Relaxed structures: GaAl3N4

In GaAl3N4, one Ga atom in 4 was replaced by Ge or Pb. All runs used one cell of 32 atoms, in which the atoms and the lattice relaxed.

GaAl3N4 (P3m1), relaxed in WC (GPAW):
{"group": "P3m1", "cell": {"a": 3.145, "c": 10.134}, "sites": [["Al", "1a", 0, 0, 0.2499], ["Al", "1b", "1/3", "2/3", 0.0041], ["Al", "1b", "1/3", "2/3", 0.4952], ["Ga", "1a", 0, 0, 0.751], ["N", "1a", 0, 0, 0.4376], ["N", "1a", 0, 0, 0.9476], ["N", "1b", "1/3", "2/3", 0.192], ["N", "1b", "1/3", "2/3", 0.6826]]}

Ge substituting for Ga in GaAl3N4 (P3m1), 1 in 4, relaxed in r2SCAN (VASP):
{"group": "P3m1", "cell": {"a": 6.258, "c": 10.16}, "sites": [["Al", "1a", 0, 0, 0.2485], ["Al", "1b", "1/3", "2/3", 0.0032], ["Al", "1b", "1/3", "2/3", 0.4961], ["Al", "3d", 0.0009, 0.5005, 0.2504], ["Al", "3d", 0.3349, 0.1675, 0.0066], ["Al", "3d", 0.3355, 0.1678, 0.493], ["Ga", "3d", 0.0003, 0.5001, 0.7511], ["Ge", "1a", 0, 0, 0.7509], ["N", "1a", 0, 0, 0.437], ["N", "1a", 0, 0, 0.9573], ["N", "1b", "1/3", "2/3", 0.19], ["N", "1b", "1/3", "2/3", 0.6839], ["N", "3d", 0.0022, 0.5011, 0.4367], ["N", "3d", 0.3355, 0.1677, 0.681], ["N", "3d", 0.3356, 0.1678, 0.1932], ["N", "3d", 0.5004, 0.0009, 0.9457]]}

Ge substituting for Ga in GaAl3N4 (P3m1), 1 in 4, relaxed in WC (GPAW):
{"group": "P3m1", "cell": {"a": 6.297, "c": 10.193}, "sites": [["Al", "1a", 0, 0, 0.25], ["Al", "1b", "1/3", "2/3", 0.0045], ["Al", "1b", "1/3", "2/3", 0.4948], ["Al", "3d", 0.0006, 0.5003, 0.25], ["Al", "3d", 0.3349, 0.1675, 0.0059], ["Al", "3d", 0.3354, 0.1677, 0.4935], ["Ga", "3d", 0.001, 0.5005, 0.7519], ["Ge", "1a", 0, 0, 0.7505], ["N", "1a", 0, 0, 0.4376], ["N", "1a", 0, 0, 0.9479], ["N", "1b", "1/3", "2/3", 0.1911], ["N", "1b", "1/3", "2/3", 0.682], ["N", "3d", 0.0013, 0.5007, 0.4368], ["N", "3d", 0.3297, 0.1649, 0.6823], ["N", "3d", 0.3337, 0.1669, 0.1925], ["N", "3d", 0.5002, 0.0004, 0.9477]]}

Ge substituting for Ga in GaAl3N4 (P3m1), 1 in 4, relaxed in LAK (VASP):
{"group": "P3m1", "cell": {"a": 6.285, "c": 10.235}, "sites": [["Al", "1a", 0, 0, 0.2474], ["Al", "1b", "1/3", "2/3", 0.004], ["Al", "1b", "1/3", "2/3", 0.4959], ["Al", "3d", 0.0009, 0.5004, 0.2507], ["Al", "3d", 0.3348, 0.1674, 0.0082], ["Al", "3d", 0.3353, 0.1676, 0.4915], ["Ga", "3d", 0.0004, 0.5002, 0.7511], ["Ge", "1a", 0, 0, 0.7493], ["N", "1a", 0, 0, 0.4359], ["N", "1a", 0, 0, 0.9648], ["N", "1b", "1/3", "2/3", 0.1902], ["N", "1b", "1/3", "2/3", 0.6833], ["N", "3d", 0.0025, 0.5012, 0.4362], ["N", "3d", 0.3367, 0.1683, 0.1941], ["N", "3d", 0.3374, 0.1687, 0.6785], ["N", "3d", 0.5006, 0.0011, 0.9462]]}
